W3Ta2Mo7 (Immm)

This crystal was modelled from WMo3 (Fm-3m) by replacing 22.2% of the Mo by Ta in an ordered pattern.

We optimised the atoms and lattice with plane-wave r2SCAN, keeping the symmetry. For comparison we relaxed it with the hybrid HISS, PBEsol and the machine-learned potential PET-OMAD-S.

Computing times, on virtual CPUs of a shared AMD EPYC server
Method | k-points | One run
r2SCAN | 7×7×7 | 94 s on 1 CPU
PBEsol | 7×7×7 | 82 s on 1 CPU
HISS | 7×7×7 | 52 s on 12 CPUs
PET-OMAD-S | n/a | under 1 s on 1 CPU
One run is the wall time to compute the 12-atom cell from scratch, at fixed geometry with those k-points, plus any analysis of its bands, orbitals and charges, which differs between methods.

HISS tends to make a metal's bands too wide and its moments too large, so a GGA is often nearer to measurement. HISS is a doubly range-separated hybrid on PBE, with exact exchange only at middle range. The density of states is a broadened average over interpolated bands, and can be 20% or more from the value at the Fermi level itself.

Orthorhombic, Immm (No. 71), with a = 4.495 Å, b = 6.356 Å, c = 13.463 Å
Ta 4j (1/2, 0, 0.1665)
Mo 2d (0, 1/2, 0), 8l (0, 0.251, 0.1653), 4h (0, 0.247, 1/2)
W 2a (0, 0, 0), 4i (0, 0, 1/3)

Property | r2SCAN | HISS | PBEsol | PET-OMAD-S
Formation energy (eV/atom) | −0.103 | n/a | −0.100 | −0.086
Volume per atom (Å³) | 16.02 | 15.77 | 15.73 | 15.73
Bulk modulus (GPa) | n/a | n/a | 281 | 258
Density of states within 0.4 eV of E_F (states/eV per atom) | 0.46 | 0.34 | 0.49 | n/a
Shear modulus (GPa) | n/a | n/a | 133 | 97
Debye temperature from elasticity (K) | n/a | n/a | 409 | 351

It has no band gap in r2SCAN. It has none in HISS either.

At 0 K, r2SCAN finds no imaginary vibration at the zone centre. Its r2SCAN energy of mixing from WMo3 and WTa3 in the Fm-3m structure is −92 meV/atom.